Relaxed structures: ReO3

In ReO3, one O atom in 24 was replaced by N or Cl. All runs used one cell of 32 atoms, in which the atoms and the lattice relaxed.

N substituting for O in ReO3 (Pm-3m), 1 in 24, relaxed in r2SCAN (VASP):
{"group": "P4/mmm", "cell": {"a": 7.531, "c": 7.537}, "sites": [["N", "1a", 0, 0, 0], ["O", "1b", 0, 0, 0.5], ["O", "1c", 0.5, 0.5, 0], ["O", "1d", 0.5, 0.5, 0.5], ["O", "2e", 0, 0.5, 0.5], ["O", "2f", 0, 0.5, 0], ["O", "8s", 0, 0.2521, 0.2502], ["O", "8t", 0.2505, 0.5, 0.2501], ["Re", "2g", 0, 0, 0.2439], ["Re", "2h", 0.5, 0.5, 0.25], ["Re", "4i", 0, 0.5, 0.2502]]}

Cl substituting for O in ReO3 (Pm-3m), 1 in 24, relaxed in r2SCAN (VASP):
{"group": "Amm2", "cell": {"a": 7.58, "b": 10.668, "c": 10.514}, "sites": [["Cl", "2b", 0.5, 0, 0.8989], ["O", "2a", 0, 0, 0.048], ["O", "2a", 0, 0, 0.5008], ["O", "2b", 0.5, 0, 0.5086], ["O", "4d", 0, 0.2278, 0.2358], ["O", "4e", 0.5, 0.2344, 0.7692], ["O", "8f", 0.1999, 0.1293, 0.8801], ["O", "8f", 0.2463, 0.1255, 0.6303], ["O", "8f", 0.2535, 0.1244, 0.378], ["O", "8f", 0.2856, 0.1248, 0.1249], ["Re", "4c", 0.2323, 0, 0.0063], ["Re", "4c", 0.2501, 0, 0.5044], ["Re", "8f", 0.2484, 0.2494, 0.2542]]}
